K2Au2SeS (Pmc21)

K2Au2SeS was modelled from KCuS (Pnma) by replacing Cu by Au, then replacing 50% of the S by Se in an ordered pattern.

The geometry is from r2SCAN (our DFT code, 500 eV cutoff) under symmetry constraints. Single-point runs followed with G0W0@HSE06 (VASP). Values from PBEsol (our DFT code) follow a separate relaxation.

Computing times, on virtual CPUs of a shared AMD EPYC server
Method | k-points | One run
r2SCAN (our DFT code) | 3×4×4 | 87 s on 1 CPU
PBEsol (our DFT code) | 3×4×4 | 51 s on 1 CPU
r2SCAN+SOC (our DFT code) | 3×4×4 | 60 s on 4 CPUs
TASK (GPAW) | 3×4×4 | not given
HSE06 (our DFT code) | 2×3×2 | 61 s on 2 CPUs
HSE12 (VASP) | 2×3×2 | not given
G0W0@HSE06 (VASP) | 1×2×2 | not given
evGW0@r2SCAN (VASP) | 1×2×2 | not given
One run is the wall time to compute the 12-atom cell from scratch, at fixed geometry with those k-points, plus any analysis of its bands, orbitals and charges, which differs between methods.

The G0W0@HSE06 gap is rough, as its basis and k-mesh aren't fully converged. The formation energy's elemental references include the S8 molecule.

The crystal is orthorhombic (Pmc21). Its primitive cell in fractional coordinates:
a, b, c = 10.501, 6.202, 5.921 Å; α, β, γ = 90°, 90°, 90°
Se 0.4025 0.25 0.7715
Se 0.9025 0.25 0.7285
S 0.5912 0.75 0.2584
S 0.0912 0.75 0.2416
K 0.1637 0.25 0.4209
K 0.8429 0.75 0.5441
K 0.3429 0.75 0.9559
K 0.6637 0.25 0.0791
Au 0.9999 0.9965 0.9929
Au 0.4999 0.9965 0.5071
Au 0.4999 0.5035 0.5071
Au 0.9999 0.5035 0.9929

Property | Method and value
Band gap (eV) | r2SCAN gives 2.36, G0W0@HSE06 gives 3.61, PBEsol gives 1.94
Formation energy (eV/atom) | r2SCAN gives −0.858, PBEsol gives −0.700
Volume per atom (Å³) | r2SCAN gives 32.13, PBEsol gives 31.69
Mean static permittivity | r2SCAN gives 7.2

In r2SCAN the gap is indirect; the valence edge is mainly Se p, S p and Au d. The self-consistent evGW0@r2SCAN in the program VASP gives a band gap of 3.53 eV.

At 0 K, r2SCAN finds no imaginary vibration at the zone centre, though PBEsol finds a vibration that is very soft or unstable.